Monoclinic AgInZrTe3 from first principles

The starting structure is a calculated one from the Alexandria database (agm005039439).

Method
The geometry is from PBEsol (our DFT code, 420 eV cutoff) under symmetry constraints. Values from the machine-learned potential PET-OMat-S and r2SCAN (our DFT code) follow a separate relaxation.

Computing times, on virtual CPUs of a shared AMD EPYC server
Method | k-points | One run
PBEsol (our DFT code) | 3×6×3 | 56 s on 1 CPU
r2SCAN (our DFT code) | 3×6×3 | 45 s on 1 CPU
mBEEF (VASP) | 3×6×3 | not given
HSE06 (VASP) | 2×4×2 | not given
HSE06 (our DFT code) | 2×4×2 | 81 s on 2 CPUs
PET-OMat-S | n/a | under 1 s on 1 CPU
One run is the wall time to compute the 12-atom cell from scratch, at fixed geometry with those k-points, plus any analysis of its bands, orbitals and charges, which differs between methods. Semilocal runs correct the energies, forces and stresses of HSE06 (VASP) and HSE06 (our DFT code) for a coarse k-mesh, and a single run's time leaves them out.

Spin-orbit coupling is left out of the properties listed below, though the crystal holds Te.

Structure
data_AgInZrTe3
_symmetry_space_group_name_H-M 'P21/m'
_symmetry_Int_Tables_number 11
_cell_length_a 8.741
_cell_length_b 4.082
_cell_length_c 9.899
_cell_angle_alpha 90
_cell_angle_beta 108.05
_cell_angle_gamma 90
loop_
_atom_site_label
_atom_site_fract_x
_atom_site_fract_y
_atom_site_fract_z
Zr1 0.3036 0.25 0.3252
Ag1 0.0799 0.75 0.0995
In1 0.7762 0.25 0.2458
Te1 0.0923 0.75 0.3794
Te2 0.4473 0.25 0.6393
Te3 0.2655 0.25 0.0303

In has 7 Te at 3.26 to 3.53 Å.

Stability
At 0 K, PBEsol finds no imaginary vibration at the zone centre.

Properties
Property | PBEsol | PET-OMat-S | r2SCAN
Band gap (eV) | 0.00 | n/a | 0.16
Formation energy (eV/atom) | −0.505 | −0.538 | −0.624
Volume per atom (Å³) | 27.98 | 30.41 | 30.11
Bulk modulus (GPa) | 33 | 24 | 29
Shear modulus (GPa) | 19 | 12 | 15
Debye temperature from elasticity (K) | 181 | 144 | 162
Highest TO phonon at Γ (cm⁻¹) | 205 | 194 | 198

It has no band gap in PBEsol.